Relaxed structures: V2NbTa2C5

One point defect at a time was put into V2NbTa2C5: Nb-on-V antisite; V-on-Ta antisite. The perfect cell has 40 atoms. Its lattice was held, and the atoms relaxed.

V2NbTa2C5 (R-3m), relaxed in r2SCAN:
{"group": "R-3m", "cell": {"a": 3.092, "c": 37.346}, "sites": [["C", "3a", 0, 0, 0], ["C", "6c", 0, 0, 0.2014], ["C", "6c", 0, 0, 0.4028], ["Nb", "3b", 0, 0, 0.5], ["Ta", "6c", 0, 0, 0.2975], ["V", "6c", 0, 0, 0.1003]]}

V2NbTa2C5 (R-3m), relaxed in PBEsol:
{"group": "R-3m", "cell": {"a": 3.072, "c": 37.117}, "sites": [["C", "3a", 0, 0, 0], ["C", "6c", 0, 0, 0.2015], ["C", "6c", 0, 0, 0.4032], ["Nb", "3b", 0, 0, 0.5], ["Ta", "6c", 0, 0, 0.2976], ["V", "6c", 0, 0, 0.1004]]}

V2NbTa2C5 (R-3m), relaxed in r2SCAN+SOC:
{"group": "R-3m", "cell": {"a": 3.091, "c": 37.343}, "sites": [["C", "3a", 0, 0, 0], ["C", "6c", 0, 0, 0.2014], ["C", "6c", 0, 0, 0.4028], ["Nb", "3b", 0, 0, 0.5], ["Ta", "6c", 0, 0, 0.2975], ["V", "6c", 0, 0, 0.1003]]}

A neutral Nb-on-V antisite in V2NbTa2C5 (R-3m), 40-atom cell, relaxed in r2SCAN:
{"group": "R3m", "cell": {"a": 6.184, "c": 37.346}, "sites": [["C", "3a", 0, 0, 0.2022], ["C", "3a", 0, 0, 0.4026], ["C", "3a", 0, 0, 0.5977], ["C", "3a", 0, 0, 0.7991], ["C", "3a", 0, 0, 0.9993], ["C", "9b", 0.0006, 0.5003, 0.5971], ["C", "9b", 0.0012, 0.5006, 0.202], ["C", "9b", 0.0025, 0.5012, 0.9995], ["C", "9b", 0.0062, 0.5031, 0.4016], ["C", "9b", 0.1693, 0.3385, 0.133], ["Nb", "3a", 0, 0, 0.1011], ["Nb", "3a", 0, 0, 0.4993], ["Nb", "9b", 0.0045, 0.5023, 0.5016], ["Ta", "3a", 0, 0, 0.2964], ["Ta", "3a", 0, 0, 0.7013], ["Ta", "9b", 0.0016, 0.5008, 0.2977], ["Ta", "9b", 0.1673, 0.3345, 0.035], ["V", "3a", 0, 0, 0.9007], ["V", "9b", 0.1731, 0.3463, 0.4333], ["V", "9b", 0.1742, 0.3484, 0.2328]]}

A neutral Nb-on-V antisite in V2NbTa2C5 (R-3m), 40-atom cell, relaxed in PBEsol:
{"group": "R3m", "cell": {"a": 6.145, "c": 37.117}, "sites": [["C", "3a", 0, 0, 0.0006], ["C", "3a", 0, 0, 0.2012], ["C", "3a", 0, 0, 0.403], ["C", "3a", 0, 0, 0.5969], ["C", "3a", 0, 0, 0.7977], ["C", "9b", 0.0004, 0.5002, 0.7978], ["C", "9b", 0.0072, 0.5036, 0.2004], ["C", "9b", 0.1668, 0.3336, 0.7367], ["C", "9b", 0.1675, 0.335, 0.3339], ["C", "9b", 0.1702, 0.3404, 0.9313], ["Nb", "3a", 0, 0, 0.4995], ["Nb", "3a", 0, 0, 0.8991], ["Nb", "9b", 0.1682, 0.3363, 0.8322], ["Ta", "3a", 0, 0, 0.2988], ["Ta", "3a", 0, 0, 0.7031], ["Ta", "9b", 0.0017, 0.5008, 0.2985], ["Ta", "9b", 0.1671, 0.3341, 0.0357], ["V", "3a", 0, 0, 0.1], ["V", "9b", 0.005, 0.5025, 0.8997], ["V", "9b", 0.0075, 0.5037, 0.1005]]}

A neutral Nb-on-V antisite in V2NbTa2C5 (R-3m), 40-atom cell, relaxed in r2SCAN+SOC:
{"group": "R3m", "cell": {"a": 6.182, "c": 37.343}, "sites": [["C", "3a", 0, 0, 0.0007], ["C", "3a", 0, 0, 0.2009], ["C", "3a", 0, 0, 0.4023], ["C", "3a", 0, 0, 0.5974], ["C", "3a", 0, 0, 0.7978], ["C", "9b", 0.0053, 0.5027, 0.2004], ["C", "9b", 0.1669, 0.3339, 0.7362], ["C", "9b", 0.1672, 0.3345, 0.1313], ["C", "9b", 0.1679, 0.3358, 0.3339], ["C", "9b", 0.1698, 0.3396, 0.9317], ["Nb", "3a", 0, 0, 0.5006], ["Nb", "3a", 0, 0, 0.8989], ["Nb", "9b", 0.1688, 0.3377, 0.8318], ["Ta", "3a", 0, 0, 0.2988], ["Ta", "3a", 0, 0, 0.7036], ["Ta", "9b", 0.0012, 0.5006, 0.2984], ["Ta", "9b", 0.1674, 0.3348, 0.0357], ["V", "3a", 0, 0, 0.0993], ["V", "9b", 0.0129, 0.5065, 0.9001], ["V", "9b", 0.0145, 0.5073, 0.1005]]}

A neutral V-on-Ta antisite in V2NbTa2C5 (R-3m), 40-atom cell, relaxed in r2SCAN:
{"group": "R3m", "cell": {"a": 6.184, "c": 37.346}, "sites": [["C", "3a", 0, 0, 0.0001], ["C", "3a", 0, 0, 0.2017], ["C", "3a", 0, 0, 0.4029], ["C", "3a", 0, 0, 0.5981], ["C", "3a", 0, 0, 0.7987], ["C", "9b", 0.0003, 0.5002, 0.5974], ["C", "9b", 0.0036, 0.5018, 0.2013], ["C", "9b", 0.0048, 0.5024, 0.7981], ["C", "9b", 0.0061, 0.503, 0.4019], ["C", "9b", 0.1675, 0.335, 0.334], ["Nb", "3a", 0, 0, 0.4973], ["Nb", "9b", 0.0033, 0.5016, 0.5008], ["Ta", "3a", 0, 0, 0.2967], ["Ta", "9b", 0.0006, 0.5003, 0.7026], ["Ta", "9b", 0.0037, 0.5018, 0.2986], ["V", "3a", 0, 0, 0.102], ["V", "3a", 0, 0, 0.7023], ["V", "3a", 0, 0, 0.9012], ["V", "9b", 0.1758, 0.3516, 0.2327], ["V", "9b", 0.177, 0.354, 0.4323]]}

A neutral V-on-Ta antisite in V2NbTa2C5 (R-3m), 40-atom cell, relaxed in PBEsol:
{"group": "R3m", "cell": {"a": 6.145, "c": 37.117}, "sites": [["C", "3a", 0, 0, 0.2014], ["C", "3a", 0, 0, 0.4023], ["C", "3a", 0, 0, 0.5966], ["C", "3a", 0, 0, 0.7981], ["C", "3a", 0, 0, 0.9999], ["C", "9b", 0.0003, 0.5002, 0.4029], ["C", "9b", 0.0031, 0.5016, 0.9992], ["C", "9b", 0.1679, 0.3357, 0.1319], ["C", "9b", 0.1683, 0.3366, 0.5354], ["C", "9b", 0.17, 0.34, 0.9312], ["Nb", "3a", 0, 0, 0.5018], ["Nb", "9b", 0.168, 0.3361, 0.8329], ["Ta", "3a", 0, 0, 0.7027], ["Ta", "9b", 0.1669, 0.3338, 0.6308], ["Ta", "9b", 0.1681, 0.3361, 0.0349], ["V", "3a", 0, 0, 0.0995], ["V", "3a", 0, 0, 0.2977], ["V", "3a", 0, 0, 0.8987], ["V", "9b", 0.0139, 0.507, 0.1006], ["V", "9b", 0.0178, 0.5089, 0.9006]]}

A neutral V-on-Ta antisite in V2NbTa2C5 (R-3m), 40-atom cell, relaxed in r2SCAN+SOC:
{"group": "R3m", "cell": {"a": 6.182, "c": 37.343}, "sites": [["C", "3a", 0, 0, 0.2014], ["C", "3a", 0, 0, 0.4018], ["C", "3a", 0, 0, 0.5972], ["C", "3a", 0, 0, 0.7983], ["C", "3a", 0, 0, 0.9999], ["C", "9b", 0.0017, 0.5009, 0.9994], ["C", "9b", 0.1668, 0.3336, 0.7359], ["C", "9b", 0.1684, 0.3369, 0.132], ["C", "9b", 0.169, 0.338, 0.5352], ["C", "9b", 0.1697, 0.3393, 0.9315], ["Nb", "3a", 0, 0, 0.5027], ["Nb", "9b", 0.1683, 0.3366, 0.8325], ["Ta", "3a", 0, 0, 0.7033], ["Ta", "9b", 0.1669, 0.3339, 0.6308], ["Ta", "9b", 0.1685, 0.337, 0.0347], ["V", "3a", 0, 0, 0.0989], ["V", "3a", 0, 0, 0.2977], ["V", "3a", 0, 0, 0.8981], ["V", "9b", 0.018, 0.509, 0.1006], ["V", "9b", 0.0205, 0.5103, 0.9011]]}
